Relaxed structures: Ti2CN

One point defect at a time was put into Ti2CN: C vacancy; N vacancy; C-on-N antisite. The perfect cell has 28 atoms. Its lattice was held, and the atoms relaxed.

A neutral C vacancy in Ti2CN (R-3m), 28-atom cell, relaxed in PBE (Quantum ESPRESSO):
{"group": "R-3", "cell": {"a": 8.016, "c": 14.889}, "sites": [["C", "18f", 0.0493, 0.8084, 0.6668], ["N", "3b", 0, 0, 0.5], ["N", "18f", 0.0463, 0.8081, 0.1663], ["Ti", "6c", 0, 0, 0.2514], ["Ti", "18f", 0.0453, 0.8073, 0.4148], ["Ti", "18f", 0.0464, 0.7978, 0.9127]]}
